Relaxed structures: Ga5Al3P8

A uniaxial stress strained Ga5Al3P8 along [001]. Positive strain is tensile. The atoms and the rest of the lattice relaxed, so that the only stress is the imposed one.

Ga5Al3P8 (Amm2), relaxed in HSE06 (VASP):
{"group": "Amm2", "cell": {"a": 3.865, "b": 15.458, "c": 10.929}, "sites": [["Al", "2b", 0.5, 0, 0.6253], ["Al", "4d", 0, 0.125, 0.375], ["Ga", "2b", 0.5, 0, 0.1247], ["Ga", "4d", 0, 0.125, 0.8751], ["Ga", "4e", 0.5, 0.25, 0.1251], ["P", "2a", 0, 0, 0.25], ["P", "2a", 0, 0, 0.75], ["P", "4d", 0, 0.2499, 0.2501], ["P", "4e", 0.5, 0.1249, 0.4998], ["P", "4e", 0.5, 0.1251, 0]]}

Ga5Al3P8 (Amm2), relaxed in SOGGA (VASP):
{"group": "Amm2", "cell": {"a": 3.843, "b": 15.368, "c": 10.863}, "sites": [["Al", "2b", 0.5, 0, 0.6261], ["Al", "4d", 0, 0.1251, 0.3745], ["Ga", "2b", 0.5, 0, 0.1237], ["Ga", "4d", 0, 0.1252, 0.8756], ["Ga", "4e", 0.5, 0.25, 0.1251], ["P", "2a", 0, 0, 0.2485], ["P", "2a", 0, 0, 0.7517], ["P", "4d", 0, 0.2495, 0.7496], ["P", "4e", 0.5, 0.1252, 0.5001], ["P", "4e", 0.5, 0.1253, 0]]}

Ga5Al3P8 (Amm2), -1% uniaxial strain along [001], relaxed in HSE06 (VASP):
{"group": "Amm2", "cell": {"a": 3.877, "b": 15.507, "c": 10.819}, "sites": [["Al", "2b", 0.5, 0, 0.6252], ["Al", "4d", 0, 0.1251, 0.375], ["Ga", "2b", 0.5, 0, 0.1248], ["Ga", "4d", 0, 0.125, 0.875], ["Ga", "4e", 0.5, 0.2499, 0.1251], ["P", "2a", 0, 0, 0.2502], ["P", "2a", 0, 0, 0.7498], ["P", "4d", 0, 0.2499, 0.2501], ["P", "4e", 0.5, 0.1249, 0.4998], ["P", "4e", 0.5, 0.125, 0]]}

Ga5Al3P8 (Amm2), -1% uniaxial strain along [001], relaxed in PBEsol (VASP):
{"group": "Amm2", "cell": {"a": 3.868, "b": 15.465, "c": 10.787}, "sites": [["Al", "2b", 0.5, 0, 0.6258], ["Al", "4d", 0, 0.1252, 0.3747], ["Ga", "2b", 0.5, 0, 0.1241], ["Ga", "4d", 0, 0.1251, 0.8754], ["Ga", "4e", 0.5, 0.25, 0.1251], ["P", "2a", 0, 0, 0.2491], ["P", "2a", 0, 0, 0.7511], ["P", "4d", 0, 0.2496, 0.7498], ["P", "4e", 0.5, 0.1251, 0.5], ["P", "4e", 0.5, 0.1252, 0]]}

Ga5Al3P8 (Amm2), -1% uniaxial strain along [001], relaxed in r2SCAN (VASP):
{"group": "Amm2", "cell": {"a": 3.873, "b": 15.488, "c": 10.803}, "sites": [["Al", "2b", 0.5, 0, 0.6257], ["Al", "4d", 0, 0.1251, 0.3749], ["Ga", "2b", 0.5, 0, 0.1242], ["Ga", "4d", 0, 0.1252, 0.8752], ["Ga", "4e", 0.5, 0.25, 0.6251], ["P", "2a", 0, 0, 0.2497], ["P", "2a", 0, 0, 0.7504], ["P", "4d", 0, 0.25, 0.25], ["P", "4e", 0.5, 0.1249, 0.4998], ["P", "4e", 0.5, 0.1252, 0]]}

Ga5Al3P8 (Amm2), -1% uniaxial strain along [001], relaxed in SOGGA (VASP):
{"group": "Amm2", "cell": {"a": 3.856, "b": 15.42, "c": 10.755}, "sites": [["Al", "2b", 0.5, 0, 0.6259], ["Al", "4d", 0, 0.1251, 0.3746], ["Ga", "2b", 0.5, 0, 0.1238], ["Ga", "4d", 0, 0.1252, 0.8755], ["Ga", "4e", 0.5, 0.2499, 0.1252], ["P", "2a", 0, 0, 0.2487], ["P", "2a", 0, 0, 0.7515], ["P", "4d", 0, 0.2495, 0.7497], ["P", "4e", 0.5, 0.1253, 0.5001], ["P", "4e", 0.5, 0.1253, 0]]}

Ga5Al3P8 (Amm2), -2% uniaxial strain along [001], relaxed in HSE06 (VASP):
{"group": "Amm2", "cell": {"a": 3.889, "b": 15.556, "c": 10.709}, "sites": [["Al", "2b", 0.5, 0, 0.625], ["Al", "4d", 0, 0.1251, 0.3751], ["Ga", "2b", 0.5, 0, 0.1249], ["Ga", "4d", 0, 0.1249, 0.875], ["Ga", "4e", 0.5, 0.2499, 0.1251], ["P", "2a", 0, 0, 0.2504], ["P", "2a", 0, 0, 0.7496], ["P", "4d", 0, 0.25, 0.2502], ["P", "4e", 0.5, 0.125, 0], ["P", "4e", 0.5, 0.125, 0.4998]]}

Ga5Al3P8 (Amm2), -2% uniaxial strain along [001], relaxed in PBEsol (VASP):
{"group": "Amm2", "cell": {"a": 3.88, "b": 15.517, "c": 10.678}, "sites": [["Al", "2b", 0.5, 0, 0.6256], ["Al", "4d", 0, 0.1252, 0.3747], ["Ga", "2b", 0.5, 0, 0.1242], ["Ga", "4d", 0, 0.125, 0.8754], ["Ga", "4e", 0.5, 0.2499, 0.1251], ["P", "2a", 0, 0, 0.2493], ["P", "2a", 0, 0, 0.7509], ["P", "4d", 0, 0.2496, 0.7498], ["P", "4e", 0.5, 0.1252, 0], ["P", "4e", 0.5, 0.1252, 0.4999]]}

Ga5Al3P8 (Amm2), -2% uniaxial strain along [001], relaxed in r2SCAN (VASP):
{"group": "Amm2", "cell": {"a": 3.886, "b": 15.539, "c": 10.694}, "sites": [["Al", "2b", 0.5, 0, 0.6256], ["Al", "4d", 0, 0.1251, 0.3749], ["Ga", "2b", 0.5, 0, 0.1244], ["Ga", "4d", 0, 0.1251, 0.8751], ["Ga", "4e", 0.5, 0.25, 0.1251], ["P", "2a", 0, 0, 0.2499], ["P", "2a", 0, 0, 0.7502], ["P", "4d", 0, 0.25, 0.7501], ["P", "4e", 0.5, 0.125, 0.4998], ["P", "4e", 0.5, 0.1251, 0]]}

Ga5Al3P8 (Amm2), -2% uniaxial strain along [001], relaxed in SOGGA (VASP):
{"group": "Amm2", "cell": {"a": 3.869, "b": 15.471, "c": 10.646}, "sites": [["Al", "2b", 0.5, 0, 0.6257], ["Al", "4d", 0, 0.1252, 0.3746], ["Ga", "2b", 0.5, 0, 0.124], ["Ga", "4d", 0, 0.1251, 0.8755], ["Ga", "4e", 0.5, 0.2498, 0.1252], ["P", "2a", 0, 0, 0.2489], ["P", "2a", 0, 0, 0.7513], ["P", "4d", 0, 0.2494, 0.7497], ["P", "4e", 0.5, 0.1252, 0], ["P", "4e", 0.5, 0.1254, 0.5001]]}

Ga5Al3P8 (Amm2), -3% uniaxial strain along [001], relaxed in HSE06 (VASP):
{"group": "Amm2", "cell": {"a": 3.901, "b": 15.607, "c": 10.6}, "sites": [["Al", "2b", 0.5, 0, 0.6248], ["Al", "4d", 0, 0.1252, 0.3751], ["Ga", "2b", 0.5, 0, 0.125], ["Ga", "4d", 0, 0.1248, 0.8749], ["Ga", "4e", 0.5, 0.2498, 0.1251], ["P", "2a", 0, 0, 0.2506], ["P", "2a", 0, 0, 0.7494], ["P", "4d", 0, 0.25, 0.2502], ["P", "4e", 0.5, 0.1249, 0], ["P", "4e", 0.5, 0.1251, 0.4997]]}

Ga5Al3P8 (Amm2), -3% uniaxial strain along [001], relaxed in PBEsol (VASP):
{"group": "Amm2", "cell": {"a": 3.894, "b": 15.571, "c": 10.569}, "sites": [["Al", "2b", 0.5, 0, 0.6254], ["Al", "4d", 0, 0.1253, 0.3747], ["Ga", "2b", 0.5, 0, 0.1244], ["Ga", "4d", 0, 0.125, 0.8753], ["Ga", "4e", 0.5, 0.2499, 0.1251], ["P", "2a", 0, 0, 0.2495], ["P", "2a", 0, 0, 0.7507], ["P", "4d", 0, 0.2495, 0.7499], ["P", "4e", 0.5, 0.1251, 0], ["P", "4e", 0.5, 0.1253, 0.4999]]}

Ga5Al3P8 (Amm2), -3% uniaxial strain along [001], relaxed in r2SCAN (VASP):
{"group": "Amm2", "cell": {"a": 3.899, "b": 15.591, "c": 10.585}, "sites": [["Al", "2b", 0.5, 0, 0.6253], ["Al", "4d", 0, 0.1252, 0.375], ["Ga", "2b", 0.5, 0, 0.1246], ["Ga", "4d", 0, 0.125, 0.8751], ["Ga", "4e", 0.5, 0.2499, 0.125], ["P", "2a", 0, 0, 0.2502], ["P", "2a", 0, 0, 0.75], ["P", "4d", 0, 0.2499, 0.7501], ["P", "4e", 0.5, 0.125, 0], ["P", "4e", 0.5, 0.1251, 0.4997]]}

Ga5Al3P8 (Amm2), -3% uniaxial strain along [001], relaxed in SOGGA (VASP):
{"group": "Amm2", "cell": {"a": 3.882, "b": 15.524, "c": 10.538}, "sites": [["Al", "2b", 0.5, 0, 0.6254], ["Al", "4d", 0, 0.1253, 0.3747], ["Ga", "2b", 0.5, 0, 0.1242], ["Ga", "4d", 0, 0.125, 0.8754], ["Ga", "4e", 0.5, 0.2498, 0.1252], ["P", "2a", 0, 0, 0.2491], ["P", "2a", 0, 0, 0.751], ["P", "4d", 0, 0.2494, 0.7498], ["P", "4e", 0.5, 0.1251, 0], ["P", "4e", 0.5, 0.1255, 0.5]]}

Ga5Al3P8 (Amm2), -3% uniaxial strain along [001], other dimensions held, relaxed in HSE06 (VASP):
{"group": "Amm2", "cell": {"a": 3.865, "b": 15.457, "c": 10.6}, "sites": [["Al", "2b", 0.5, 0, 0.625], ["Al", "4d", 0, 0.1251, 0.3751], ["Ga", "2b", 0.5, 0, 0.1249], ["Ga", "4d", 0, 0.1249, 0.875], ["Ga", "4e", 0.5, 0.2499, 0.1251], ["P", "2a", 0, 0, 0.2503], ["P", "2a", 0, 0, 0.7496], ["P", "4d", 0, 0.25, 0.2502], ["P", "4e", 0.5, 0.125, 0], ["P", "4e", 0.5, 0.1251, 0.4998]]}

Ga5Al3P8 (Amm2), -3% uniaxial strain along [001], other dimensions held, relaxed in PBEsol (VASP):
{"group": "Amm2", "cell": {"a": 3.855, "b": 15.414, "c": 10.569}, "sites": [["Al", "2b", 0.5, 0, 0.6256], ["Al", "4d", 0, 0.1252, 0.3747], ["Ga", "2b", 0.5, 0, 0.1242], ["Ga", "4d", 0, 0.125, 0.8754], ["Ga", "4e", 0.5, 0.2499, 0.1252], ["P", "2a", 0, 0, 0.2492], ["P", "2a", 0, 0, 0.7509], ["P", "4d", 0, 0.2495, 0.7498], ["P", "4e", 0.5, 0.1252, 0], ["P", "4e", 0.5, 0.1253, 0.5]]}

Ga5Al3P8 (Amm2), -3% uniaxial strain along [001], other dimensions held, relaxed in r2SCAN (VASP):
{"group": "Amm2", "cell": {"a": 3.862, "b": 15.439, "c": 10.585}, "sites": [["Al", "2b", 0.5, 0, 0.6255], ["Al", "4d", 0, 0.1252, 0.375], ["Ga", "2b", 0.5, 0, 0.1244], ["Ga", "4d", 0, 0.125, 0.8751], ["Ga", "4e", 0.5, 0.2499, 0.125], ["P", "2a", 0, 0, 0.25], ["P", "2a", 0, 0, 0.7502], ["P", "4d", 0, 0.2499, 0.7501], ["P", "4e", 0.5, 0.125, 0.4999], ["P", "4e", 0.5, 0.1251, 0.9999]]}

Ga5Al3P8 (Amm2), -3% uniaxial strain along [001], other dimensions held, relaxed in SOGGA (VASP):
{"group": "Amm2", "cell": {"a": 3.843, "b": 15.368, "c": 10.538}, "sites": [["Al", "2b", 0.5, 0, 0.6256], ["Al", "4d", 0, 0.1252, 0.3746], ["Ga", "2b", 0.5, 0, 0.124], ["Ga", "4d", 0, 0.1251, 0.8755], ["Ga", "4e", 0.5, 0.2498, 0.1252], ["P", "2a", 0, 0, 0.2488], ["P", "2a", 0, 0, 0.7513], ["P", "4d", 0, 0.2494, 0.7497], ["P", "4e", 0.5, 0.1252, 0], ["P", "4e", 0.5, 0.1254, 0.5001]]}
